Relaxed structures: Sc2SeS

In Sc2SeS, every S atom was replaced by O, P or Te. Each began in the structure of Sc2SeS, and the atoms and the lattice relaxed within its symmetry.

Sc2SeS (R-3m), relaxed in AM05 (VASP):
{"group": "R-3m", "cell": {"a": 3.72, "c": 18.463}, "sites": [["S", "3b", 0, 0, 0.5], ["Sc", "6c", 0, 0, 0.2397], ["Se", "3a", 0, 0, 0]]}

Sc2SeS (R-3m), relaxed in SOGGA (VASP):
{"group": "R-3m", "cell": {"a": 3.703, "c": 18.403}, "sites": [["S", "3b", 0, 0, 0.5], ["Sc", "6c", 0, 0, 0.2399], ["Se", "3a", 0, 0, 0]]}

Sc2SeS (R-3m), relaxed in HISS (our DFT code):
{"group": "R-3m", "cell": {"a": 3.743, "c": 18.528}, "sites": [["S", "3b", 0, 0, 0.5], ["Sc", "6c", 0, 0, 0.239], ["Se", "3a", 0, 0, 0]]}

Sc2SeO (R-3m), relaxed in PBEsol (our DFT code):
{"group": "R-3m", "cell": {"a": 3.413, "c": 17.695}, "sites": [["O", "3b", 0, 0, 0.5], ["Sc", "6c", 0, 0, 0.2295], ["Se", "3a", 0, 0, 0]]}

Sc2SeO (R-3m), relaxed in AM05 (VASP):
{"group": "R-3m", "cell": {"a": 3.419, "c": 17.729}, "sites": [["O", "3b", 0, 0, 0.5], ["Sc", "6c", 0, 0, 0.2296], ["Se", "3a", 0, 0, 0]]}

Sc2SeO (R-3m), relaxed in SOGGA (VASP):
{"group": "R-3m", "cell": {"a": 3.406, "c": 17.702}, "sites": [["O", "3b", 0, 0, 0.5], ["Sc", "6c", 0, 0, 0.2296], ["Se", "3a", 0, 0, 0]]}

Sc2SeO (R-3m), relaxed in HSE06 (our DFT code):
{"group": "R-3m", "cell": {"a": 3.439, "c": 17.818}, "sites": [["O", "3b", 0, 0, 0.5], ["Sc", "6c", 0, 0, 0.2294], ["Se", "3a", 0, 0, 0]]}

Sc2SeO (R-3m), relaxed in HISS (our DFT code):
{"group": "R-3m", "cell": {"a": 3.435, "c": 17.77}, "sites": [["O", "3b", 0, 0, 0.5], ["Sc", "6c", 0, 0, 0.2293], ["Se", "3a", 0, 0, 0]]}

Sc2SeP (R-3m), relaxed in AM05 (VASP):
{"group": "R-3m", "cell": {"a": 3.747, "c": 18.717}, "sites": [["P", "3b", 0, 0, 0.5], ["Sc", "6c", 0, 0, 0.2423], ["Se", "3a", 0, 0, 0]]}

Sc2SeP (R-3m), relaxed in SOGGA (VASP):
{"group": "R-3m", "cell": {"a": 3.735, "c": 18.642}, "sites": [["P", "3b", 0, 0, 0.5], ["Sc", "6c", 0, 0, 0.2426], ["Se", "3a", 0, 0, 0]]}

Sc2SeP (R-3m), relaxed in HISS (our DFT code):
{"group": "R-3m", "cell": {"a": 3.772, "c": 18.858}, "sites": [["P", "3b", 0, 0, 0.5], ["Sc", "6c", 0, 0, 0.2415], ["Se", "3a", 0, 0, 0]]}

Sc2SeTe (R-3m), relaxed in AM05 (VASP):
{"group": "R-3m", "cell": {"a": 3.947, "c": 19.62}, "sites": [["Sc", "6c", 0, 0, 0.2635], ["Se", "3a", 0, 0, 0], ["Te", "3b", 0, 0, 0.5]]}

Sc2SeTe (R-3m), relaxed in SOGGA (VASP):
{"group": "R-3m", "cell": {"a": 3.928, "c": 19.557}, "sites": [["Sc", "6c", 0, 0, 0.2633], ["Se", "3a", 0, 0, 0], ["Te", "3b", 0, 0, 0.5]]}

Sc2SeTe (R-3m), relaxed in HSE06 (our DFT code):
{"group": "R-3m", "cell": {"a": 3.98, "c": 19.738}, "sites": [["Sc", "6c", 0, 0, 0.264], ["Se", "3a", 0, 0, 0], ["Te", "3b", 0, 0, 0.5]]}

Sc2SeTe (R-3m), relaxed in HISS (our DFT code):
{"group": "R-3m", "cell": {"a": 3.977, "c": 19.706}, "sites": [["Sc", "6c", 0, 0, 0.2641], ["Se", "3a", 0, 0, 0], ["Te", "3b", 0, 0, 0.5]]}
